Relaxed structures: Cu2CdSnSeTe3

A uniaxial stress strained Cu2CdSnSeTe3 along [100]. Positive strain is tensile. Indices refer to the conventional cell of the ordered crystal (Cm). On the tetragonal axes of the simpler crystal in which Se and Te aren't told apart, [100] is of the type <110>. The atoms and the rest of the lattice relaxed, so that the only stress is the imposed one.

Cu2CdSnSeTe3 (Cm), relaxed in PBEsol (VASP):
{"group": "Cm", "cell": {"a": 8.633, "b": 8.635, "c": 7.387, "beta": 125.36}, "sites": [["Cd", "2a", 0.0177, 0.5, 0.5207], ["Cu", "4b", 0.0012, 0.2371, 0.9991], ["Se", "2a", 0.396, 0.5, 0.7909], ["Sn", "2a", 0.4955, 0.5, 0.5159], ["Te", "2a", 0.3935, 0, 0.7994], ["Te", "4b", 0.3619, 0.2498, 0.2229]]}

Cu2CdSnSeTe3 (Cm), -1% uniaxial strain along [100], relaxed in r2SCAN (VASP):
{"group": "Cm", "cell": {"a": 8.613, "b": 8.713, "c": 7.453, "beta": 124.91}, "sites": [["Cd", "2a", 0.0174, 0.5, 0.5193], ["Cu", "4b", 0.0002, 0.2375, 0.9982], ["Se", "2a", 0.397, 0.5, 0.7883], ["Sn", "2a", 0.4957, 0.5, 0.5153], ["Te", "2a", 0.3913, 0, 0.797], ["Te", "4b", 0.3635, 0.2515, 0.2272]]}

Cu2CdSnSeTe3 (Cm), -1% uniaxial strain along [100], relaxed in PBEsol (VASP):
{"group": "Cm", "cell": {"a": 8.547, "b": 8.636, "c": 7.395, "beta": 124.92}, "sites": [["Cd", "2a", 0.0171, 0.5, 0.5198], ["Cu", "4b", 0.0005, 0.2369, 0.9978], ["Se", "2a", 0.396, 0.5, 0.7914], ["Sn", "2a", 0.4952, 0.5, 0.5152], ["Te", "2a", 0.394, 0, 0.8001], ["Te", "4b", 0.3627, 0.2497, 0.2243]]}

Cu2CdSnSeTe3 (Cm), -2% uniaxial strain along [100], relaxed in r2SCAN (VASP):
{"group": "Cm", "cell": {"a": 8.526, "b": 8.713, "c": 7.46, "beta": 124.49}, "sites": [["Cd", "2a", 0.0165, 0.5, 0.5183], ["Cu", "4b", 0.4996, 0.2629, 0.9968], ["Se", "2a", 0.3968, 0.5, 0.7887], ["Sn", "2a", 0.4955, 0.5, 0.5149], ["Te", "2a", 0.392, 0, 0.798], ["Te", "4b", 0.3643, 0.2515, 0.2286]]}

Cu2CdSnSeTe3 (Cm), -2% uniaxial strain along [100], relaxed in PBEsol (VASP):
{"group": "Cm", "cell": {"a": 8.461, "b": 8.638, "c": 7.403, "beta": 124.49}, "sites": [["Cd", "2a", 0.0164, 0.5, 0.5188], ["Cu", "4b", 0.4998, 0.2632, 0.9964], ["Se", "2a", 0.3961, 0.5, 0.7919], ["Sn", "2a", 0.495, 0.5, 0.5146], ["Te", "2a", 0.3947, 0, 0.801], ["Te", "4b", 0.3634, 0.2496, 0.2258]]}

Cu2CdSnSeTe3 (Cm), -3% uniaxial strain along [100], relaxed in r2SCAN (VASP):
{"group": "Cm", "cell": {"a": 8.439, "b": 8.714, "c": 7.468, "beta": 124.06}, "sites": [["Cd", "2a", 0.0154, 0.5, 0.5172], ["Cu", "4b", 0.4991, 0.2633, 0.9953], ["Se", "2a", 0.3964, 0.5, 0.7891], ["Sn", "2a", 0.4954, 0.5, 0.5147], ["Te", "2a", 0.3927, 0, 0.7992], ["Te", "4b", 0.3653, 0.2516, 0.23]]}

Cu2CdSnSeTe3 (Cm), -3% uniaxial strain along [100], relaxed in PBEsol (VASP):
{"group": "Cm", "cell": {"a": 8.374, "b": 8.641, "c": 7.41, "beta": 124.06}, "sites": [["Cd", "2a", 0.0152, 0.5, 0.5176], ["Cu", "4b", 0.4994, 0.2634, 0.9949], ["Se", "2a", 0.3958, 0.5, 0.7925], ["Sn", "2a", 0.4947, 0.5, 0.5143], ["Te", "2a", 0.3953, 0, 0.8021], ["Te", "4b", 0.3645, 0.2497, 0.2273]]}

Cu2CdSnSeTe3 (Cm), -3% uniaxial strain along [100], other dimensions held, relaxed in r2SCAN (VASP):
{"group": "Cm", "cell": {"a": 8.439, "b": 8.714, "c": 7.373, "beta": 124.52}, "sites": [["Cd", "2a", 0.0155, 0.5, 0.5176], ["Cu", "4b", 0.4992, 0.2632, 0.9949], ["Se", "2a", 0.3969, 0.5, 0.7904], ["Sn", "2a", 0.495, 0.5, 0.5144], ["Te", "2a", 0.393, 0, 0.8004], ["Te", "4b", 0.365, 0.2514, 0.2291]]}

Cu2CdSnSeTe3 (Cm), -3% uniaxial strain along [100], other dimensions held, relaxed in PBEsol (VASP):
{"group": "Cm", "cell": {"a": 8.374, "b": 8.635, "c": 7.314, "beta": 124.54}, "sites": [["Cd", "2a", 0.0151, 0.5, 0.5182], ["Cu", "4b", 0.4998, 0.2633, 0.9945], ["Se", "2a", 0.3959, 0.5, 0.7934], ["Sn", "2a", 0.494, 0.5, 0.514], ["Te", "2a", 0.3953, 0, 0.8033], ["Te", "4b", 0.3645, 0.2495, 0.2265]]}
